Relaxed structures: AlBSb2

In AlBSb2, one B atom in 7 was replaced by Si, Zn or Ge. All runs used one cell of 28 atoms, in which the atoms and the lattice relaxed.

AlBSb2 (R3m), relaxed in LDA (CP2K):
{"group": "R3m", "cell": {"a": 3.967, "c": 20.033}, "sites": [["Al", "3a", 0, 0, 0.5014], ["B", "3a", 0, 0, 0.0012], ["Sb", "3a", 0, 0, 0.1142], ["Sb", "3a", 0, 0, 0.6332]]}

Si substituting for B in AlBSb2 (R3m), 1 in 7, relaxed in r2SCAN (VASP):
{"group": "R3", "cell": {"a": 10.827, "c": 20.319}, "sites": [["Al", "3a", 0, 0, 0.4991], ["Al", "9b", 0.0493, 0.2419, 0.1666], ["Al", "9b", 0.1386, 0.7173, 0.4985], ["B", "9b", 0.04, 0.2305, 0.6667], ["B", "9b", 0.1455, 0.7094, 0.9975], ["Sb", "3a", 0, 0, 0.3664], ["Sb", "3a", 0, 0, 0.8744], ["Sb", "9b", 0.0465, 0.2358, 0.5537], ["Sb", "9b", 0.0543, 0.2665, 0.0355], ["Sb", "9b", 0.1394, 0.7107, 0.3669], ["Sb", "9b", 0.1445, 0.715, 0.8841], ["Si", "3a", 0, 0, 0.0015]]}

Si substituting for B in AlBSb2 (R3m), 1 in 7, relaxed in PBEsol (VASP):
{"group": "R3", "cell": {"a": 10.747, "c": 20.298}, "sites": [["Al", "3a", 0, 0, 0.5016], ["Al", "9b", 0.0515, 0.805, 0.1687], ["Al", "9b", 0.141, 0.4246, 0.5005], ["B", "9b", 0.0424, 0.8118, 0.6691], ["B", "9b", 0.1431, 0.4366, 0.9996], ["Sb", "3a", 0, 0, 0.1257], ["Sb", "3a", 0, 0, 0.6342], ["Sb", "9b", 0.0437, 0.8057, 0.3001], ["Sb", "9b", 0.0488, 0.8113, 0.7819], ["Sb", "9b", 0.1202, 0.3988, 0.6314], ["Sb", "9b", 0.1441, 0.4314, 0.112], ["Si", "3a", 0, 0, 0.9986]]}

Si substituting for B in AlBSb2 (R3m), 1 in 7, relaxed in LDA (CP2K):
{"group": "R3", "cell": {"a": 10.652, "c": 20.049}, "sites": [["Al", "3a", 0, 0, 0.4989], ["Al", "9b", 0.0495, 0.2417, 0.1667], ["Al", "9b", 0.1384, 0.7178, 0.4982], ["B", "9b", 0.0401, 0.2306, 0.6668], ["B", "9b", 0.1452, 0.7095, 0.9975], ["Sb", "3a", 0, 0, 0.3662], ["Sb", "3a", 0, 0, 0.8737], ["Sb", "9b", 0.0462, 0.2356, 0.5541], ["Sb", "9b", 0.0544, 0.2669, 0.0357], ["Sb", "9b", 0.1392, 0.7106, 0.3667], ["Sb", "9b", 0.1443, 0.7153, 0.8844], ["Si", "3a", 0, 0, 0.001]]}

Zn substituting for B in AlBSb2 (R3m), 1 in 7, relaxed in r2SCAN (VASP):
{"group": "R3", "cell": {"a": 10.708, "c": 20.539}, "sites": [["Al", "3a", 0, 0, 0.5017], ["Al", "9b", 0.0493, 0.8068, 0.1699], ["Al", "9b", 0.139, 0.4215, 0.5022], ["B", "9b", 0.0448, 0.8134, 0.6693], ["B", "9b", 0.1412, 0.435, 0.9991], ["Sb", "3a", 0, 0, 0.1236], ["Sb", "3a", 0, 0, 0.6343], ["Sb", "9b", 0.0432, 0.8042, 0.2999], ["Sb", "9b", 0.049, 0.8123, 0.7816], ["Sb", "9b", 0.1255, 0.4053, 0.6314], ["Sb", "9b", 0.1448, 0.4297, 0.1107], ["Zn", "3a", 0, 0, 0.9979]]}

Zn substituting for B in AlBSb2 (R3m), 1 in 7, relaxed in PBEsol (VASP):
{"group": "R3", "cell": {"a": 10.62, "c": 20.533}, "sites": [["Al", "3a", 0, 0, 0.4974], ["Al", "9b", 0.0514, 0.2459, 0.1638], ["Al", "9b", 0.1401, 0.7166, 0.4961], ["B", "9b", 0.0392, 0.231, 0.668], ["B", "9b", 0.1461, 0.7107, 0.9973], ["Sb", "3a", 0, 0, 0.3652], ["Sb", "3a", 0, 0, 0.8775], ["Sb", "9b", 0.0482, 0.2364, 0.557], ["Sb", "9b", 0.0539, 0.2625, 0.0347], ["Sb", "9b", 0.1372, 0.7094, 0.3663], ["Sb", "9b", 0.146, 0.7161, 0.8857], ["Zn", "3a", 0, 0, 0.0029]]}

Zn substituting for B in AlBSb2 (R3m), 1 in 7, relaxed in LDA (CP2K):
{"group": "R3", "cell": {"a": 10.54, "c": 20.259}, "sites": [["Al", "3a", 0, 0, 0.5022], ["Al", "9b", 0.0496, 0.8072, 0.1701], ["Al", "9b", 0.1389, 0.4212, 0.5024], ["B", "9b", 0.0443, 0.813, 0.6694], ["B", "9b", 0.1414, 0.4353, 0.9989], ["Sb", "3a", 0, 0, 0.1226], ["Sb", "3a", 0, 0, 0.6347], ["Sb", "9b", 0.043, 0.8041, 0.3001], ["Sb", "9b", 0.0491, 0.8122, 0.7816], ["Sb", "9b", 0.125, 0.4045, 0.6316], ["Sb", "9b", 0.145, 0.43, 0.1105], ["Zn", "3a", 0, 0, 0.9966]]}

Ge substituting for B in AlBSb2 (R3m), 1 in 7, relaxed in r2SCAN (VASP):
{"group": "R3", "cell": {"a": 10.849, "c": 20.334}, "sites": [["Al", "3a", 0, 0, 0.5007], ["Al", "9b", 0.051, 0.8049, 0.1681], ["Al", "9b", 0.1401, 0.4235, 0.5], ["B", "9b", 0.0426, 0.8132, 0.6696], ["B", "9b", 0.1422, 0.4375, 0.9996], ["Ge", "3a", 0, 0, 0.998], ["Sb", "3a", 0, 0, 0.1282], ["Sb", "3a", 0, 0, 0.6339], ["Sb", "9b", 0.043, 0.8048, 0.2996], ["Sb", "9b", 0.0485, 0.8117, 0.783], ["Sb", "9b", 0.1168, 0.3944, 0.6307], ["Sb", "9b", 0.1444, 0.4312, 0.1124]]}

Ge substituting for B in AlBSb2 (R3m), 1 in 7, relaxed in PBEsol (VASP):
{"group": "R3", "cell": {"a": 10.77, "c": 20.311}, "sites": [["Al", "3a", 0, 0, 0.4985], ["Al", "9b", 0.0504, 0.2435, 0.1661], ["Al", "9b", 0.1379, 0.7187, 0.498], ["B", "9b", 0.0378, 0.2287, 0.6676], ["B", "9b", 0.146, 0.7086, 0.9971], ["Ge", "3a", 0, 0, 0.002], ["Sb", "3a", 0, 0, 0.3655], ["Sb", "3a", 0, 0, 0.8716], ["Sb", "9b", 0.0459, 0.2348, 0.5553], ["Sb", "9b", 0.0562, 0.2737, 0.0357], ["Sb", "9b", 0.1378, 0.7093, 0.3667], ["Sb", "9b", 0.1452, 0.7157, 0.8843]]}

Ge substituting for B in AlBSb2 (R3m), 1 in 7, relaxed in LDA (CP2K):
{"group": "R3", "cell": {"a": 10.677, "c": 20.056}, "sites": [["Al", "3a", 0, 0, 0.501], ["Al", "9b", 0.0515, 0.8048, 0.1684], ["Al", "9b", 0.1403, 0.4236, 0.5001], ["B", "9b", 0.0425, 0.8128, 0.6696], ["B", "9b", 0.142, 0.4375, 0.9994], ["Ge", "3a", 0, 0, 0.9983], ["Sb", "3a", 0, 0, 0.1287], ["Sb", "3a", 0, 0, 0.6341], ["Sb", "9b", 0.0428, 0.8046, 0.2998], ["Sb", "9b", 0.0488, 0.8115, 0.7828], ["Sb", "9b", 0.1163, 0.3936, 0.6306], ["Sb", "9b", 0.1443, 0.4315, 0.1121]]}
